Relaxed structures: C8H28F10N4O2Ti2

Hydrostatic pressure was applied to C8H28F10N4O2Ti2. The atoms and the lattice relaxed at each pressure.

C8H28F10N4O2Ti2 (P21/c), spin-polarized, not the ground state, relaxed in PBEsol (our DFT code) (doubtful):
{"group": "P2_1/c", "cell": {"a": 8.389, "b": 10.967, "c": 11.894, "beta": 122.57}, "sites": [["C", "4e", 0.0562, 0.2497, 0.7709], ["C", "4e", 0.2304, 0.1306, 0.977], ["C", "4e", 0.2414, 0.2108, 0.29], ["C", "4e", 0.415, 0.1656, 0.9919], ["F", "4e", 0.0409, 0.1357, 0.5181], ["F", "4e", 0.1802, 0.517, 0.9], ["F", "4e", 0.2197, 0.5253, 0.236], ["F", "4e", 0.3278, 0.6782, 0.1045], ["F", "4e", 0.4119, 0.0807, 0.6324], ["H", "4e", 0.0065, 0.1834, 0.3145], ["H", "4e", 0.0506, 0.7397, 0.8362], ["H", "4e", 0.0568, 0.6116, 0.6736], ["H", "4e", 0.1003, 0.0619, 0.7826], ["H", "4e", 0.192, 0.1978, 0.0275], ["H", "4e", 0.2288, 0.1173, 0.2528], ["H", "4e", 0.2404, 0.04, 0.0206], ["H", "4e", 0.2615, 0.6899, 0.6332], ["H", "4e", 0.2839, 0.2274, 0.7375], ["H", "4e", 0.3683, 0.5905, 0.7425], ["H", "4e", 0.38, 0.1459, 0.4897], ["H", "4e", 0.4513, 0.1009, 0.9381], ["H", "4e", 0.4696, 0.6669, 0.4022], ["H", "4e", 0.4772, 0.6914, 0.0654], ["N", "4e", 0.0749, 0.1297, 0.8344], ["N", "4e", 0.3975, 0.2121, 0.4328], ["O", "4e", 0.2423, 0.6081, 0.6604], ["Ti", "4e", 0.1854, 0.5235, 0.0614]]}

C8H28F10N4O2Ti2 (P21/c), spin-polarized, not the ground state, relaxed in LDA (CP2K) (doubtful):
{"group": "P2_1/c", "cell": {"a": 8.237, "b": 10.725, "c": 11.52, "beta": 123.53}, "sites": [["C", "4e", 0.057, 0.2491, 0.2717], ["C", "4e", 0.2415, 0.1298, 0.9867], ["C", "4e", 0.2452, 0.2094, 0.2913], ["C", "4e", 0.4279, 0.1642, 0.0006], ["F", "4e", 0.0469, 0.1402, 0.5218], ["F", "4e", 0.1744, 0.5182, 0.8984], ["F", "4e", 0.2214, 0.5298, 0.2381], ["F", "4e", 0.3225, 0.6845, 0.1038], ["F", "4e", 0.4176, 0.08, 0.6373], ["H", "4e", 0.0071, 0.1802, 0.316], ["H", "4e", 0.055, 0.7399, 0.8401], ["H", "4e", 0.0576, 0.6115, 0.6677], ["H", "4e", 0.0998, 0.0598, 0.7852], ["H", "4e", 0.2065, 0.1992, 0.0402], ["H", "4e", 0.232, 0.114, 0.2518], ["H", "4e", 0.2505, 0.0375, 0.0324], ["H", "4e", 0.2537, 0.689, 0.6265], ["H", "4e", 0.2862, 0.2272, 0.7363], ["H", "4e", 0.3677, 0.5866, 0.7416], ["H", "4e", 0.3927, 0.1443, 0.5009], ["H", "4e", 0.4498, 0.6646, 0.3892], ["H", "4e", 0.462, 0.098, 0.9437], ["H", "4e", 0.4652, 0.6906, 0.0599], ["N", "4e", 0.0782, 0.1298, 0.8394], ["N", "4e", 0.4075, 0.2112, 0.4393], ["O", "4e", 0.2348, 0.6046, 0.6557], ["Ti", "4e", 0.1807, 0.5249, 0.0611]]}

C8H28F10N4O2Ti2 (P21/c), at 2.5 GPa, spin-polarized, not the ground state, relaxed in PBEsol (our DFT code) (doubtful):
{"group": "P2_1/c", "cell": {"a": 8.325, "b": 10.916, "c": 11.486, "beta": 129.51}, "sites": [["C", "4e", 0.0488, 0.248, 0.2743], ["C", "4e", 0.2198, 0.1966, 0.2785], ["C", "4e", 0.3145, 0.154, 0.0194], ["C", "4e", 0.4822, 0.2052, 0.0197], ["F", "4e", 0.0509, 0.1363, 0.5192], ["F", "4e", 0.1874, 0.5281, 0.907], ["F", "4e", 0.2478, 0.5192, 0.2663], ["F", "4e", 0.3471, 0.6814, 0.138], ["F", "4e", 0.4553, 0.0648, 0.6692], ["H", "4e", 0.0006, 0.1813, 0.3185], ["H", "4e", 0.0031, 0.615, 0.6273], ["H", "4e", 0.085, 0.7285, 0.8425], ["H", "4e", 0.1318, 0.0679, 0.81], ["H", "4e", 0.1709, 0.1089, 0.218], ["H", "4e", 0.2048, 0.694, 0.5931], ["H", "4e", 0.2598, 0.239, 0.7269], ["H", "4e", 0.2862, 0.2169, 0.0792], ["H", "4e", 0.3068, 0.5792, 0.6884], ["H", "4e", 0.3629, 0.0647, 0.0765], ["H", "4e", 0.378, 0.7219, 0.3635], ["H", "4e", 0.3931, 0.1113, 0.4912], ["H", "4e", 0.4719, 0.6498, 0.07], ["H", "4e", 0.479, 0.6427, 0.5345], ["N", "4e", 0.1156, 0.1383, 0.8647], ["N", "4e", 0.4126, 0.1778, 0.4353], ["O", "4e", 0.1674, 0.6088, 0.5978], ["Ti", "4e", 0.1989, 0.5266, 0.0793]]}

C8H28F10N4O2Ti2 (P21/c), at 2.5 GPa, spin-polarized, not the ground state, relaxed in r2SCAN (our DFT code):
{"group": "P2_1/c", "cell": {"a": 8.43, "b": 10.922, "c": 11.565, "beta": 130.96}, "sites": [["C", "4e", 0.0548, 0.2401, 0.2697], ["C", "4e", 0.2286, 0.1895, 0.2787], ["C", "4e", 0.3244, 0.1609, 0.0214], ["C", "4e", 0.494, 0.2139, 0.0267], ["F", "4e", 0.0534, 0.1359, 0.5191], ["F", "4e", 0.1861, 0.5314, 0.9082], ["F", "4e", 0.2531, 0.519, 0.2708], ["F", "4e", 0.3493, 0.6825, 0.1419], ["F", "4e", 0.4622, 0.0607, 0.6769], ["H", "4e", 0.0071, 0.1744, 0.3123], ["H", "4e", 0.0084, 0.1217, 0.8681], ["H", "4e", 0.0785, 0.7366, 0.8481], ["H", "4e", 0.1385, 0.076, 0.809], ["H", "4e", 0.18, 0.1035, 0.2167], ["H", "4e", 0.1891, 0.6953, 0.5874], ["H", "4e", 0.2728, 0.2461, 0.7327], ["H", "4e", 0.2847, 0.5774, 0.6725], ["H", "4e", 0.2947, 0.222, 0.0792], ["H", "4e", 0.3689, 0.7324, 0.3552], ["H", "4e", 0.3728, 0.072, 0.0769], ["H", "4e", 0.3935, 0.1057, 0.4923], ["H", "4e", 0.4637, 0.6363, 0.0573], ["H", "4e", 0.4641, 0.6537, 0.5246], ["N", "4e", 0.1232, 0.1458, 0.8619], ["N", "4e", 0.4201, 0.1689, 0.4405], ["O", "4e", 0.1473, 0.612, 0.5877], ["Ti", "4e", 0.2024, 0.5281, 0.0833]]}
